Computed properties of Al2Pb (Fm-3m)

Al2Pb was built from Mg2Pb (Fm-3m) by replacing Mg by Al.

We optimised the atoms and lattice with plane-wave r2SCAN in VASP, keeping the symmetry. For comparison we relaxed it with the machine-learned potential PET-OMat-S and LDA (Quantum ESPRESSO).

Computing times, on virtual CPUs of a shared server
Method | k-points | One run
r2SCAN (VASP) | 9×9×9 | not given
r2SCAN (GPAW) | 9×9×9 | 2.1 min on 2 CPUs
LDA (Quantum ESPRESSO) | 9×9×9 | not given
r2SCAN+D3(BJ) (GPAW) | 9×9×9 | 2.5 min on 2 CPUs
PET-OMat-S | n/a | under 1 s on 1 CPU
One run is the wall time to compute the 3-atom cell from scratch, at fixed geometry with those k-points, plus any analysis of its bands, orbitals and charges, which differs between methods.

A machine-learned potential finds that this structure, once disturbed, distorts and gains at least 217 meV per atom. The density of states is a broadened average over interpolated bands, and can be 20% or more from the value at the Fermi level itself. The orbitals' densities at the program's own Fermi level add up to more than the r2SCAN density of states. Two such values in three are over 10% too low, and some by half. The Fermi velocity is from interpolated bands, which at times puts it 10 to 20% too low.

The crystal is cubic (Fm-3m). Its primitive cell in POSCAR format:
Al2Pb
1.0
0 3.4234 3.4234
3.4234 0 3.4234
3.4234 3.4234 0
Al Pb
2 1
Direct
0.75 0.75 0.75
0.25 0.25 0.25
0 0 0

Property | Method and value
Formation energy (eV/atom) | r2SCAN gives 0.526, PET-OMat-S gives 0.459, LDA gives 0.455
Volume per atom (Å³) | r2SCAN gives 26.75, PET-OMat-S gives 27.59, LDA gives 25.59
Density of states at E_F (states/eV per atom) | r2SCAN gives 0.24, LDA gives 0.26
Highest phonon at Γ (cm⁻¹) | PET-OMat-S gives 160
Mean Fermi velocity (10⁵ m/s) | r2SCAN gives 9.3, LDA gives 9.0

It has no band gap in r2SCAN. With 12×12×12 k-points in place of 9×9×9, r2SCAN gives a density of states at E_F of 0.27 states/eV per atom.

At 0 K, r2SCAN in the program GPAW finds it unstable against strain. In r2SCAN it is unstable against its elements.